Relaxed structures: AgInSTe

In AgInSTe, every Ag atom was replaced by Cu or Au. Each began in the structure of AgInSTe, and the atoms and the lattice relaxed within its symmetry.

AgInSTe (I212121), relaxed in N12 (VASP):
{"group": "I2_12_12_1", "cell": {"a": 6.06, "b": 6.247, "c": 12.0}, "sites": [["Ag", "4c", 0, 0.25, 0.5996], ["In", "4c", 0, 0.25, 0.1167], ["S", "4b", 0.25, 0.0228, 0], ["Te", "4a", 0.2323, 0.5, 0.75]]}

AgInSTe (I212121), relaxed in r2SCAN+SOC (our DFT code):
{"group": "I2_12_12_1", "cell": {"a": 6.078, "b": 6.325, "c": 12.043}, "sites": [["Ag", "4c", 0, 0.25, 0.5953], ["In", "4c", 0, 0.25, 0.1181], ["S", "4b", 0.25, 0.0245, 0], ["Te", "4a", 0.2305, 0.5, 0.75]]}

AgInSTe (I212121), relaxed in PBEsol+D3(BJ) (SIESTA):
{"group": "I2_12_12_1", "cell": {"a": 5.834, "b": 6.3, "c": 11.916}, "sites": [["Ag", "4c", 0, 0.25, 0.586], ["In", "4c", 0, 0.25, 0.1237], ["S", "4b", 0.25, 0.0241, 0], ["Te", "4a", 0.2115, 0.5, 0.75]]}

CuInSTe (I212121), relaxed in N12 (VASP):
{"group": "I2_12_12_1", "cell": {"a": 5.827, "b": 5.846, "c": 11.775}, "sites": [["Cu", "4c", 0, 0.25, 0.152], ["In", "4c", 0, 0.25, 0.6332], ["S", "4a", 0.2341, 0, 0.25], ["Te", "4b", 0.25, 0.454, 0]]}

CuInSTe (I212121), relaxed in r2SCAN+SOC (our DFT code):
{"group": "I2_12_12_1", "cell": {"a": 5.863, "b": 5.912, "c": 11.786}, "sites": [["Cu", "4c", 0, 0.25, 0.151], ["In", "4c", 0, 0.25, 0.6345], ["S", "4a", 0.23, 0, 0.25], ["Te", "4b", 0.25, 0.4567, 0]]}

AuInSTe (I212121), unstable to distortion according to a learned potential, relaxed in r2SCAN (our DFT code):
{"group": "I2_12_12_1", "cell": {"a": 6.089, "b": 6.114, "c": 12.219}, "sites": [["Au", "4c", 0, 0.25, 0.1531], ["In", "4c", 0, 0.25, 0.633], ["S", "4a", 0.2397, 0, 0.75], ["Te", "4b", 0.25, 0.4768, 0]]}

AuInSTe (I212121), unstable to distortion according to a learned potential, relaxed in N12 (VASP):
{"group": "I2_12_12_1", "cell": {"a": 6.073, "b": 6.077, "c": 12.151}, "sites": [["Au", "4c", 0, 0.25, 0.1474], ["In", "4c", 0, 0.25, 0.6349], ["S", "4a", 0.2405, 0, 0.75], ["Te", "4b", 0.25, 0.4801, 0]]}

AuInSTe (I212121), unstable to distortion according to a learned potential, relaxed in r2SCAN+SOC (our DFT code):
{"group": "I2_12_12_1", "cell": {"a": 6.054, "b": 6.11, "c": 12.242}, "sites": [["Au", "4c", 0, 0.25, 0.1526], ["In", "4c", 0, 0.25, 0.6334], ["S", "4a", 0.2424, 0, 0.75], ["Te", "4b", 0.25, 0.4762, 0]]}

AuInSTe (I212121), unstable to distortion according to a learned potential, relaxed in PBEsol+D3(BJ) (SIESTA) (doubtful: it relaxed to a cell whose proportions differ from the given one's by over 8%):
{"group": "I2_12_12_1", "cell": {"a": 5.643, "b": 6.261, "c": 12.141}, "sites": [["Au", "4c", 0, 0.25, 0.5682], ["In", "4c", 0, 0.25, 0.132], ["S", "4b", 0.25, 0.031, 0], ["Te", "4a", 0.1895, 0.5, 0.75]]}

AuInSTe (I212121), held on the lattice of AgInSTe, relaxed in r2SCAN (our DFT code):
{"group": "I2_12_12_1", "cell": {"a": 6.08, "b": 6.33, "c": 12.034}, "sites": [["Au", "4c", 0, 0.25, 0.5991], ["In", "4c", 0, 0.25, 0.1165], ["S", "4b", 0.25, 0.0114, 0], ["Te", "4a", 0.2279, 0.5, 0.75]]}

AuInSTe (I212121), held on the lattice of AgInSTe, relaxed in N12 (VASP):
{"group": "I2_12_12_1", "cell": {"a": 6.06, "b": 6.247, "c": 12.001}, "sites": [["Au", "4c", 0, 0.25, 0.6053], ["In", "4c", 0, 0.25, 0.1144], ["S", "4b", 0.25, 0.0109, 0], ["Te", "4a", 0.2316, 0.5, 0.75]]}

AuInSTe (I212121), held on the lattice of AgInSTe, relaxed in r2SCAN+SOC (our DFT code):
{"group": "I2_12_12_1", "cell": {"a": 6.078, "b": 6.326, "c": 12.044}, "sites": [["Au", "4c", 0, 0.25, 0.6003], ["In", "4c", 0, 0.25, 0.1159], ["S", "4b", 0.25, 0.0085, 0], ["Te", "4a", 0.2276, 0.5, 0.75]]}
